Relaxed structures: LaAlO3

Biaxial strain was applied to LaAlO3 in the (0001) plane. Positive strain is tensile. The atoms and the rest of the lattice relaxed, so that the only stress is the imposed one.

LaAlO3 (R-3c), relaxed in SG4 (VASP):
{"group": "R-3c", "cell": {"a": 5.345, "c": 13.032}, "sites": [["Al", "6b", 0, 0, 0], ["La", "6a", 0, 0, 0.25], ["O", "18e", 0, 0.4649, 0.25]]}

LaAlO3 (R-3c), relaxed in vdW-DF-cx (Quantum ESPRESSO):
{"group": "R-3c", "cell": {"a": 5.368, "c": 13.093}, "sites": [["Al", "6b", 0, 0, 0], ["La", "6a", 0, 0, 0.25], ["O", "18e", 0, 0.4675, 0.25]]}

LaAlO3 (R-3c), -1.5% biaxial strain in the (0001) plane, relaxed in r2SCAN (our DFT code):
{"group": "R-3c", "cell": {"a": 5.288, "c": 13.2}, "sites": [["Al", "6b", 0, 0, 0], ["La", "6a", 0, 0, 0.25], ["O", "18e", 0, 0.479, 0.25]]}

LaAlO3 (R-3c), -1.5% biaxial strain in the (0001) plane, relaxed in PBEsol (our DFT code):
{"group": "R-3c", "cell": {"a": 5.273, "c": 13.144}, "sites": [["Al", "6b", 0, 0, 0], ["La", "6a", 0, 0, 0.25], ["O", "18e", 0, 0.471, 0.25]]}

LaAlO3 (R-3c), -1.5% biaxial strain in the (0001) plane, relaxed in SG4 (VASP):
{"group": "R-3c", "cell": {"a": 5.265, "c": 13.128}, "sites": [["Al", "6b", 0, 0, 0], ["La", "6a", 0, 0, 0.25], ["O", "18e", 0, 0.4721, 0.75]]}

LaAlO3 (R-3c), -1.5% biaxial strain in the (0001) plane, relaxed in vdW-DF-cx (Quantum ESPRESSO):
{"group": "R-3c", "cell": {"a": 5.287, "c": 13.187}, "sites": [["Al", "6b", 0, 0, 0], ["La", "6a", 0, 0, 0.25], ["O", "18e", 0, 0.4756, 0.75]]}

LaAlO3 (R-3c), -1.5% biaxial strain in the (0001) plane, relaxed in r2SCAN+D3(BJ)-ATM (our DFT code):
{"group": "R-3c", "cell": {"a": 5.275, "c": 13.171}, "sites": [["Al", "6b", 0, 0, 0], ["La", "6a", 0, 0, 0.25], ["O", "18e", 0, 0.4803, 0.75]]}

LaAlO3 (R-3c), -1.5% biaxial strain in the (0001) plane, relaxed in PBEsol+D3(BJ) (SIESTA):
{"group": "R-3c", "cell": {"a": 5.239, "c": 13.073}, "sites": [["Al", "6b", 0, 0, 0], ["La", "6a", 0, 0, 0.25], ["O", "18e", 0, 0.48, 0.25]]}

LaAlO3 (R-3c), -3% biaxial strain in the (0001) plane, relaxed in r2SCAN (our DFT code):
{"group": "R-3c", "cell": {"a": 5.207, "c": 13.295}, "sites": [["Al", "6b", 0, 0, 0], ["La", "6a", 0, 0, 0.25], ["O", "18e", 0, 0.4943, 0.75]]}

LaAlO3 (R-3c), -3% biaxial strain in the (0001) plane, relaxed in PBEsol (our DFT code):
{"group": "R-3c", "cell": {"a": 5.193, "c": 13.246}, "sites": [["Al", "6b", 0, 0, 0], ["La", "6a", 0, 0, 0.25], ["O", "18e", 0, 0.4804, 0.75]]}

LaAlO3 (R-3c), -3% biaxial strain in the (0001) plane, relaxed in SG4 (VASP):
{"group": "R-3c", "cell": {"a": 5.185, "c": 13.232}, "sites": [["Al", "6b", 0, 0, 0], ["La", "6a", 0, 0, 0.25], ["O", "18e", 0, 0.4824, 0.75]]}

LaAlO3 (R-3c), -3% biaxial strain in the (0001) plane, relaxed in vdW-DF-cx (Quantum ESPRESSO):
{"group": "R-3c", "cell": {"a": 5.207, "c": 13.296}, "sites": [["Al", "6b", 0, 0, 0], ["La", "6a", 0, 0, 0.25], ["O", "18e", 0, 0.4892, 0.75]]}

LaAlO3 (R-3c), -3% biaxial strain in the (0001) plane, relaxed in r2SCAN+D3(BJ)-ATM (our DFT code):
{"group": "R-3c", "cell": {"a": 5.195, "c": 13.267}, "sites": [["Al", "6b", 0, 0, 0], ["La", "6a", 0, 0, 0.25], ["O", "18e", 0, 0.497, 0.75]]}

LaAlO3 (R-3c), -3% biaxial strain in the (0001) plane, relaxed in PBEsol+D3(BJ) (SIESTA):
{"group": "R-3c", "cell": {"a": 5.159, "c": 13.183}, "sites": [["Al", "6b", 0, 0, 0], ["La", "6a", 0, 0, 0.25], ["O", "18e", 0, 0.4998, 0.75]]}

LaAlO3 (R-3c), -4.5% biaxial strain in the (0001) plane, relaxed in r2SCAN (our DFT code):
{"group": "R-3m", "cell": {"a": 5.127, "c": 6.7}, "sites": [["Al", "3a", 0, 0, 0], ["La", "3b", 0, 0, 0.5], ["O", "9d", 0, 0.5, 0.5]]}

LaAlO3 (R-3c), -4.5% biaxial strain in the (0001) plane, relaxed in PBEsol (our DFT code):
{"group": "R-3c", "cell": {"a": 5.112, "c": 13.355}, "sites": [["Al", "6b", 0, 0, 0], ["La", "6a", 0, 0, 0.25], ["O", "18e", 0, 0.4997, 0.75]]}

LaAlO3 (R-3c), -4.5% biaxial strain in the (0001) plane, relaxed in SG4 (VASP):
{"group": "R-3m", "cell": {"a": 5.105, "c": 6.67}, "sites": [["Al", "3a", 0, 0, 0], ["La", "3b", 0, 0, 0.5], ["O", "9d", 0, 0.5, 0.5]]}

LaAlO3 (R-3c), -4.5% biaxial strain in the (0001) plane, relaxed in vdW-DF-cx (Quantum ESPRESSO):
{"group": "R-3m", "cell": {"a": 5.126, "c": 6.697}, "sites": [["Al", "3a", 0, 0, 0], ["La", "3b", 0, 0, 0.5], ["O", "9d", 0, 0.5, 0.5]]}

LaAlO3 (R-3c), -4.5% biaxial strain in the (0001) plane, relaxed in r2SCAN+D3(BJ)-ATM (our DFT code):
{"group": "R-3m", "cell": {"a": 5.114, "c": 6.686}, "sites": [["Al", "3a", 0, 0, 0], ["La", "3b", 0, 0, 0.5], ["O", "9d", 0, 0.5, 0.5]]}

LaAlO3 (R-3c), -4.5% biaxial strain in the (0001) plane, relaxed in PBEsol+D3(BJ) (SIESTA):
{"group": "R-3m", "cell": {"a": 5.08, "c": 6.638}, "sites": [["Al", "3a", 0, 0, 0], ["La", "3b", 0, 0, 0.5], ["O", "9d", 0, 0.5, 0.5]]}

LaAlO3 (R-3c), -4.5% biaxial strain in the (0001) plane, other dimensions held, relaxed in r2SCAN (our DFT code):
{"group": "R-3m", "cell": {"a": 5.127, "c": 6.555}, "sites": [["Al", "3a", 0, 0, 0], ["La", "3b", 0, 0, 0.5], ["O", "9d", 0, 0.5, 0.5]]}

LaAlO3 (R-3c), -4.5% biaxial strain in the (0001) plane, other dimensions held, relaxed in SG4 (VASP):
{"group": "R-3m", "cell": {"a": 5.105, "c": 6.516}, "sites": [["Al", "3a", 0, 0, 0], ["La", "3b", 0, 0, 0.5], ["O", "9d", 0, 0.5, 0.5]]}

LaAlO3 (R-3c), -4.5% biaxial strain in the (0001) plane, other dimensions held, relaxed in vdW-DF-cx (Quantum ESPRESSO):
{"group": "R-3m", "cell": {"a": 5.126, "c": 6.546}, "sites": [["Al", "3a", 0, 0, 0], ["La", "3b", 0, 0, 0.5], ["O", "9d", 0, 0.5, 0.5]]}

LaAlO3 (R-3c), -4.5% biaxial strain in the (0001) plane, other dimensions held, relaxed in r2SCAN+D3(BJ)-ATM (our DFT code):
{"group": "R-3m", "cell": {"a": 5.114, "c": 6.541}, "sites": [["Al", "3a", 0, 0, 0], ["La", "3b", 0, 0, 0.5], ["O", "9d", 0, 0.5, 0.5]]}

LaAlO3 (R-3c), -4.5% biaxial strain in the (0001) plane, other dimensions held, relaxed in PBEsol+D3(BJ) (SIESTA):
{"group": "R-3m", "cell": {"a": 5.08, "c": 6.49}, "sites": [["Al", "3a", 0, 0, 0], ["La", "3b", 0, 0, 0.5], ["O", "9d", 0, 0.5, 0.5]]}
